Relaxed structures: MgZrRuGa

Films of MgZrRuGa with (110) faces were cut to different thicknesses. Each has the bulk's composition, and bare surfaces. The in-plane lattice was held at the bulk's, and all atoms relaxed.

The (110) surface of MgZrRuGa (F-43m), 4.5 Å film, relaxed in PBEsol (VASP):
8
Lattice="6.4284 0 0 0 4.5456 0 0 0 15.2725" pbc="T T F"
Mg 4.727 0 6.252
Zr 1.654 0 6.355
Ga 6.406 2.273 6.642
Ru 3.284 2.273 7.017
Ru 0.069 0 8.255
Ga 3.192 0 8.63
Zr 4.868 2.273 8.918
Mg 1.513 2.273 9.02

The (110) surface of MgZrRuGa (F-43m), 6.8 Å film, relaxed in PBEsol (VASP):
12
Lattice="6.4284 0 0 0 4.5456 0 0 0 17.5451" pbc="T T F"
Mg 4.778 0 6.38
Ga 6.395 2.273 6.425
Zr 1.631 0 6.51
Ru 3.255 2.273 6.71
Ru 0.094 0 8.773
Ga 3.178 0 8.773
Mg 1.585 2.273 8.773
Zr 4.812 2.273 8.773
Ru 3.255 2.273 10.835
Zr 1.631 0 11.035
Ga 6.395 2.273 11.12
Mg 4.778 0 11.165

The (110) surface of MgZrRuGa (F-43m), 9.1 Å film, relaxed in PBEsol (VASP):
16
Lattice="6.4284 0 0 0 4.5456 0 0 0 19.8176" pbc="T T F"
Mg 4.717 0 5.785
Zr 1.626 0 6.515
Ga 6.134 2.273 6.59
Ru 3.598 2.273 7.024
Ru 6.145 0 8.26
Ga 3.57 0 8.353
Mg 1.509 2.273 8.653
Zr 4.843 2.273 9.327
Zr 1.629 0 10.49
Mg 4.723 0 11.165
Ga 0.356 2.273 11.464
Ru 2.931 2.273 11.557
Ru 0.384 0 12.793
Ga 2.92 0 13.228
Zr 4.84 2.273 13.303
Mg 1.503 2.273 14.033
